Relaxed structures: YPO4

In YPO4, a fraction x of the P atoms was replaced by As. Every composition used one cell of 18 atoms with 3 of these sites, and the atoms and the lattice relaxed.

Y3AsP2O12 (C222), unstable to distortion according to a learned potential, relaxed in PBEsol (GPAW):
{"group": "C222", "cell": {"a": 5.757, "b": 10.157, "c": 13.059}, "sites": [["As", "2c", 0, 0.5, 0.5], ["O", "8l", 0.0376, 0.2179, 0.7707], ["O", "8l", 0.172, 0.4054, 0.4242], ["O", "8l", 0.1943, 0.3712, 0.9072], ["P", "4k", 0.25, 0.25, 0.8392], ["Y", "2b", 0, 0.5, 0], ["Y", "4k", 0.25, 0.25, 0.3252]]}

Y3AsP2O12 (C222), unstable to distortion according to a learned potential, relaxed in r2SCAN (VASP):
{"group": "C222", "cell": {"a": 5.748, "b": 10.153, "c": 13.089}, "sites": [["As", "2c", 0, 0.5, 0.5], ["O", "8l", 0.0396, 0.2185, 0.7719], ["O", "8l", 0.1704, 0.406, 0.4251], ["O", "8l", 0.1949, 0.3698, 0.9065], ["P", "4k", 0.25, 0.25, 0.8395], ["Y", "2b", 0, 0.5, 0], ["Y", "4k", 0.25, 0.25, 0.325]]}

Y3As2PO12 (C222), unstable to distortion according to a learned potential, relaxed in PBEsol (GPAW):
{"group": "C222", "cell": {"a": 5.958, "b": 10.091, "c": 13.188}, "sites": [["As", "4k", 0.25, 0.25, 0.8272], ["O", "8l", 0.0254, 0.2124, 0.7531], ["O", "8l", 0.1511, 0.411, 0.4326], ["O", "8l", 0.1916, 0.3823, 0.9023], ["P", "2c", 0, 0.5, 0.5], ["Y", "2b", 0, 0.5, 0], ["Y", "4k", 0.25, 0.25, 0.3412]]}

Y3As2PO12 (C222), unstable to distortion according to a learned potential, relaxed in r2SCAN (VASP):
{"group": "C222", "cell": {"a": 5.961, "b": 10.075, "c": 13.223}, "sites": [["As", "4k", 0.25, 0.25, 0.8269], ["O", "8l", 0.0276, 0.2128, 0.7537], ["O", "8l", 0.1491, 0.4119, 0.4335], ["O", "8l", 0.1915, 0.3812, 0.9012], ["P", "2c", 0, 0.5, 0.5], ["Y", "2b", 0, 0.5, 0], ["Y", "4k", 0.25, 0.25, 0.3413]]}

YAsO4 (P6222), unstable to distortion according to a learned potential, relaxed in PBEsol (GPAW):
{"group": "P6_222", "cell": {"a": 5.98, "c": 13.305}, "sites": [["As", "3d", 0, 0.5, "1/6"], ["O", "12k", 0.1885, 0.4287, 0.2403], ["Y", "3c", 0, 0.5, "2/3"]]}

YAsO4 (P6222), unstable to distortion according to a learned potential, relaxed in r2SCAN (VASP):
{"group": "P6_222", "cell": {"a": 5.979, "c": 13.347}, "sites": [["As", "3d", 0, 0.5, "1/6"], ["O", "12k", 0.1871, 0.4299, 0.2394], ["Y", "3c", 0, 0.5, "2/3"]]}
